Computed properties of Ti6Fe3CoZn2 (I4mm)

This crystal was modelled from Ti3Fe2Zn (P4/mmm) by replacing 25% of the Fe by Co in an ordered pattern.

We optimised the atoms and lattice with plane-wave r2SCAN in VASP, keeping the symmetry. For comparison we relaxed it with PBEsol (VASP) and the machine-learned potential PET-OMat-S.

Computing times, on virtual CPUs of a shared Intel Xeon server
Method | k-points | One run
r2SCAN (VASP) | 8×8×8 | 10 min on 16 CPUs
PBEsol (VASP) | 8×8×8 | 5.3 min on 12 CPUs
PET-OMat-S | n/a | under 1 s on 1 CPU
One run is the wall time to compute the 12-atom cell from scratch, at fixed geometry with those k-points, plus any analysis of its bands, orbitals and charges, which differs between methods.

r2SCAN tends to overstate a metal's moments. The density of states is a broadened average over interpolated bands, and can be 20% or more from the value at the Fermi level itself. The spins were started parallel, and another order may lie lower.

Property | Method and value
Formation energy (eV/atom) | PBEsol gives −0.363, PET-OMat-S gives −0.329
Spin moment per atom (μB) | PBEsol gives 0.06
Volume per atom (Å³) | PBEsol gives 13.25, PET-OMat-S gives 13.83
Bulk modulus (GPa) | PET-OMat-S gives 140
Density of states within 0.4 eV of E_F (states/eV per atom) | PBEsol gives 0.78

At 0 K, PET-OMat-S finds no imaginary vibration in a supercell of 48 atoms.

data_Ti6Fe3CoZn2
_symmetry_space_group_name_H-M 'I4mm'
_symmetry_Int_Tables_number 107
_cell_length_a 4.294
_cell_length_b 4.294
_cell_length_c 18.263
_cell_angle_alpha 90
_cell_angle_beta 90
_cell_angle_gamma 90
loop_
_atom_site_label
_atom_site_fract_x
_atom_site_fract_y
_atom_site_fract_z
Ti1 0 0.5 0.4993
Ti2 0 0.5 0.1592
Ti3 0 0.5 0.3412
Co1 0 0 0.0825
Fe1 0 0 0.5832
Fe2 0 0 0.4172
Fe3 0 0 0.9174
Zn1 0 0 0.2503
Zn2 0 0 0.7499